Crystal record: PdAgAuSe (C2/m)

This crystal was modelled from PdAg2S (Cmcm) by replacing S by Se, then making a 2 + 2 superlattice of Ag and Au (001) planes.

How was it computed?
VASP relaxed the cell in r2SCAN, with PBE PAW potentials (Se, Pd, Ag, Au), a 450 eV cutoff, Gaussian smearing of 0.1 eV. A copy was also relaxed with PBEsol (VASP) and the machine-learned potential PET-OMAD-S.

Computing times, on virtual CPUs of a shared Intel Xeon server
Method | k-points | One run
r2SCAN (VASP) | 7×7×3 | 3 min on 8 CPUs
PBEsol (VASP) | 7×7×3 | 5.4 min on 2 CPUs
TPSS (VASP) | 7×7×3 | 4.1 min on 8 CPUs
SCAN+rVV10 (VASP) | 7×7×3 | 4.2 min on 8 CPUs
PET-OMAD-S | n/a | under 1 s on 1 CPU
One run is the wall time to compute the 16-atom cell from scratch, at fixed geometry with those k-points, plus any analysis of its bands, orbitals and charges, which differs between methods.

A machine-learned potential finds that this structure, once disturbed, distorts and gains at least 7 meV per atom. The density of states is a broadened average over interpolated bands, and can be 20% or more from the value at the Fermi level itself.

What does the calculation predict?
Property | r2SCAN | PBEsol | PET-OMAD-S
Formation energy (eV/atom) | −0.075 | −0.045 | −0.039
Volume per atom (Å³) | 18.85 | 17.59 | 17.65
Bulk modulus (GPa) | n/a | n/a | 94
Density of states within 0.4 eV of E_F (states/eV per atom) | 0.26 | 0.32 | n/a

It has no band gap in r2SCAN.

What is known of its stability?
At 0 K, PET-OMAD-S finds a vibration that is very soft or unstable.

Where are the atoms?
The crystal is monoclinic (C2/m). Its primitive cell in POSCAR format:
PdAgAuSe
1.0
5.2935 -0.438 0.0009
-1.8321 4.9856 0.0009
0.0043 0.0057 11.7863
Se Pd Au Ag
4 4 4 4
Direct
0.3356 0.3356 0.1214
0.3398 0.3398 0.6285
0.6644 0.6644 0.3786
0.6602 0.6602 0.8715
0.9967 0.9967 0.9965
0.0033 0.0033 0.5035
0 0 0.25
0 0 0.75
0.557 0.9882 0.1264
0.443 0.0118 0.3736
0.0118 0.443 0.3736
0.9882 0.557 0.1264
0.5038 0.9186 0.6225
0.4962 0.0814 0.8775
0.0814 0.4962 0.8775
0.9186 0.5038 0.6225